Relaxed structures: BN

A uniaxial stress strained BN along [11-20]. Positive strain is tensile. The atoms and the rest of the lattice relaxed, so that the only stress is the imposed one.

BN (P-6m2), -3% uniaxial strain along [11-20], relaxed in rev-vdW-DF2 (VASP):
{"group": "Amm2", "cell": {"a": 6.469, "b": 2.435, "c": 4.379}, "sites": [["B", "2a", 0, 0, 0.9909], ["B", "2b", 0.5, 0, 0.673], ["N", "2a", 0, 0, 0.6603], ["N", "2b", 0.5, 0, 0.3424]]}

BN (P-6m2), -1.5% uniaxial strain along [11-20], relaxed in rev-vdW-DF2 (VASP):
{"group": "Amm2", "cell": {"a": 6.474, "b": 2.473, "c": 4.363}, "sites": [["B", "2a", 0, 0, 0.9972], ["B", "2b", 0.5, 0, 0.6682], ["N", "2a", 0, 0, 0.6652], ["N", "2b", 0.5, 0, 0.3361]]}

BN (P-6m2), +1.5% uniaxial strain along [11-20], relaxed in rev-vdW-DF2 (VASP):
{"group": "Amm2", "cell": {"a": 6.478, "b": 2.548, "c": 4.334}, "sites": [["B", "2a", 0, 0, 0.9972], ["B", "2b", 0.5, 0, 0.3349], ["N", "2a", 0, 0, 0.3317], ["N", "2b", 0.5, 0, 0.6695]]}

BN (P-6m2), +3% uniaxial strain along [11-20], relaxed in rev-vdW-DF2 (VASP):
{"group": "Amm2", "cell": {"a": 6.475, "b": 2.586, "c": 4.32}, "sites": [["B", "2a", 0, 0, 0.9889], ["B", "2b", 0.5, 0, 0.3422], ["N", "2a", 0, 0, 0.3245], ["N", "2b", 0.5, 0, 0.6778]]}

BN (P-6m2), +3% uniaxial strain along [11-20], other dimensions held, relaxed in rev-vdW-DF2 (VASP):
{"group": "Amm2", "cell": {"a": 6.48, "b": 2.586, "c": 4.348}, "sites": [["B", "2a", 0, 0, 0.9955], ["B", "2b", 0.5, 0, 0.3361], ["N", "2a", 0, 0, 0.3306], ["N", "2b", 0.5, 0, 0.6712]]}
